Monoclinic SrBiBO4 from first principles

This crystal was modelled from BaBiBO4 (C2/m) by replacing Ba by Sr.

Our DFT code relaxed the cell in r2SCAN, with our DFT code's soft PAW datasets, plane waves to 500 eV, Gaussian smearing of 0.02 eV. That geometry also served for the hybrid HSE06 (our DFT code). A copy was also relaxed with PBEsol (our DFT code).

Computing times, on virtual CPUs of a shared AMD EPYC server
Method | k-points | One run
r2SCAN (our DFT code) | 6×6×4 | 92 s on 1 CPU
PBEsol (our DFT code) | 6×6×4 | 45 s on 1 CPU
TM (VASP) | 6×6×4 | not given
r2SCAN+D3(BJ)-ATM (our DFT code) | 6×6×4 | 53 s on 1 CPU
M05-2X (VASP) | 3×3×3 | not given
HSE06 (our DFT code) | 3×3×3 | 91 s on 1 CPU
HSE06+BSE (VASP) | 5×5×4 | not given
One run is the wall time to compute the 14-atom cell from scratch, at fixed geometry with those k-points, plus any analysis of its bands, orbitals and charges, which differs between methods. The time of a method with +BSE in its name includes its semilocal bands and screening, but not the run whose gap it borrows.

Spin-orbit coupling is left out of the properties listed below, though the crystal holds Bi.

Method | Band gap (eV) | Formation energy (eV/atom) | Volume per atom (Å³) | Mean static permittivity
r2SCAN | 3.68 | −2.362 | 14.22 | 29.0
HSE06 | 4.28 | n/a | n/a | n/a
PBEsol | 3.00 | −2.252 | 13.89 | 34.8

In r2SCAN the valence edge is mainly O p; the conduction edge is mainly Bi p. M05-2X typically makes a semiconductor's gap 2.1 eV too wide. The hybrid M05-2X in the program VASP disagrees on the band gap, giving 7.37 eV. Excitons were added by the Bethe-Salpeter equation (HSE06+BSE, in VASP), on PBEsol bands moved rigidly to the gap of HSE06. In tests, such excitons' binding energies lay up to 35% above those of published calculations. The ions are held still. In a polar crystal their screening weakens the real binding, at times severalfold if it is well under 1 eV. The equation's k-mesh and limited bands can put its refractive index 5% off, or 10% near the absorption edge. HSE06's gap is often 1 to 3 eV too narrow in a wide-gap crystal, and about 1 eV in a thin film, which puts the excitons too low by as much, and an index up to 15% too high. In HSE06+BSE, the lowest direct exciton's binding energy is 0.58 eV, the lowest bright exciton's energy is 3.77 eV and the mean refractive index at 589 nm is 2.25. The binding energy counts from the smallest direct gap, and that exciton is bright.

At 0 K, r2SCAN finds no imaginary vibration at the zone centre, though the machine-learned potential SevenNet-l3i5 finds it unstable, with imaginary vibration at the zone centre (down to 68i cm⁻¹).

The crystal is monoclinic (C2/m). Its primitive cell in extended XYZ format, in Å:
14
Lattice="6.3996 -2.5571 -0.3233 6.3996 2.5571 -0.3233 -1.5779 0 6.1639" pbc="T T T"
B 0.464 0 4.185
B 10.758 0 1.332
O -0.675 0 4.989
O 11.897 0 0.529
O 3.373 0 5.338
O 7.848 0 0.179
O 7.382 -1.364 3.443
O 3.84 1.364 2.074
O 3.84 -1.364 2.074
O 7.382 1.364 3.443
Sr 1.786 0 1.448
Sr 9.435 0 4.07
Bi 5.546 0 1.135
Bi 5.675 0 4.382